Relaxed structures: FeB

In FeB, every Fe atom was replaced by Mn or Co. Each began in the structure of FeB, and the atoms and the lattice relaxed within its symmetry.

CoB (Pnma), relaxed in PBE:
{"group": "Pnma", "cell": {"a": 5.161, "b": 3.063, "c": 3.916}, "sites": [["B", "4c", 0.0319, 0.25, 0.8761], ["Co", "4c", 0.1769, 0.25, 0.3726]]}
